Computed properties of Re3Co5 (Pmm2)

Re3Co5 was built from Re3Ru5 (Pmm2; itself made from Ru by substitution) by replacing Ru by Co.

How was it computed?
The geometry is from PBEsol (VASP, 450 eV cutoff) under symmetry constraints. Values from the machine-learned potential MACE-MPA-0 follow a separate relaxation.

Computing times, on virtual CPUs of a shared server
Method | k-points | One run
PBEsol (VASP) | 13×8×4 | 5.4 min on 6 CPUs
MACE-MPA-0 | n/a | under 1 s on 1 CPU
One run is the wall time to compute the 8-atom cell from scratch, at fixed geometry with those k-points, plus any analysis of its bands, orbitals and charges, which differs between methods.

The density of states is a broadened average over interpolated bands, and can be 20% or more from the value at the Fermi level itself. The spins were started parallel, and another order may lie lower.

Where are the atoms?
data_Re3Co5
_symmetry_space_group_name_H-M 'Pmm2'
_symmetry_Int_Tables_number 25
_cell_length_a 2.608
_cell_length_b 4.131
_cell_length_c 8.915
_cell_angle_alpha 90
_cell_angle_beta 90
_cell_angle_gamma 90
loop_
_atom_site_label
_atom_site_fract_x
_atom_site_fract_y
_atom_site_fract_z
Co1 0 0.5 0.8495
Co2 0.5 0 0.9253
Co3 0.5 0 0.4071
Co4 0.5 0.5 0.0765
Co5 0 0 0.1593
Re1 0.5 0.5 0.5821
Re2 0 0 0.6823
Re3 0 0.5 0.3179

What does the calculation predict?
Property | PBEsol | MACE-MPA-0
Formation energy (eV/atom) | 0.072 | 0.099
Spin moment per atom (μB) | 0.60 | n/a
Volume per atom (Å³) | 12.00 | 12.46
Bulk modulus (GPa) | n/a | 258
Density of states at E_F (states/eV per atom) | 1.00 | n/a

It has no band gap in PBEsol, and the states at the Fermi level are mainly Co d and Re d.

What is known of its stability?
At 0 K, MACE-MPA-0 finds no imaginary vibration in a supercell of 64 atoms. In PBEsol it is unstable against its elements.